V3Ta4 (R-3)

This crystal was built from V3Mo4 (R-3) by replacing Mo by Ta.

How was it computed?
The geometry is from r2SCAN (VASP, 500 eV cutoff) under symmetry constraints. Values from PBEsol (VASP) and the machine-learned potential PET-OMAD-S follow a separate relaxation.

Computing times, on virtual CPUs of a shared Intel Xeon server
Method | k-points | One run
r2SCAN (VASP) | 7×7×7 | not given
r2SCAN (GPAW) | 7×7×7 | 19 min on 8 CPUs
PBEsol (VASP) | 7×7×7 | not given
PET-OMAD-S | n/a | under 1 s on 1 CPU
One run is the wall time to compute the 14-atom cell from scratch, at fixed geometry with those k-points, plus any analysis of its bands, orbitals and charges, which differs between methods.

The density of states is a broadened average over interpolated bands, and can be 20% or more from the value at the Fermi level itself.

Where are the atoms?
The crystal is trigonal (R-3). Its primitive cell in POSCAR format:
V3Ta4
1.0
5.9596 3.4408 1.8346
-5.9596 3.4408 1.8346
0 -6.8816 1.8346
V Ta
6 8
Direct
0.0698 0.6416 0.7844
0.9302 0.3584 0.2156
0.6416 0.7844 0.0698
0.3584 0.2156 0.9302
0.7844 0.0698 0.6416
0.2156 0.9302 0.3584
0 0 0
0.5 0.5 0.5
0.5731 0.1357 0.282
0.4269 0.8643 0.718
0.1357 0.282 0.5731
0.8643 0.718 0.4269
0.282 0.5731 0.1357
0.718 0.4269 0.8643

What does the calculation predict?
Property | r2SCAN | PBEsol | PET-OMAD-S
Formation energy (eV/atom) | 0.036 | 0.038 | 0.029
Volume per atom (Å³) | 16.12 | 15.72 | 15.69
Bulk modulus (GPa) | n/a | n/a | 170
Density of states within 0.4 eV of E_F (states/eV per atom) | 1.49 | 1.52 | n/a

It has no band gap in r2SCAN, and the states at the Fermi level are mainly V d and Ta d.

What is known of its stability?
At 0 K, PET-OMAD-S finds no imaginary vibration at the zone centre. In r2SCAN it is unstable against its elements.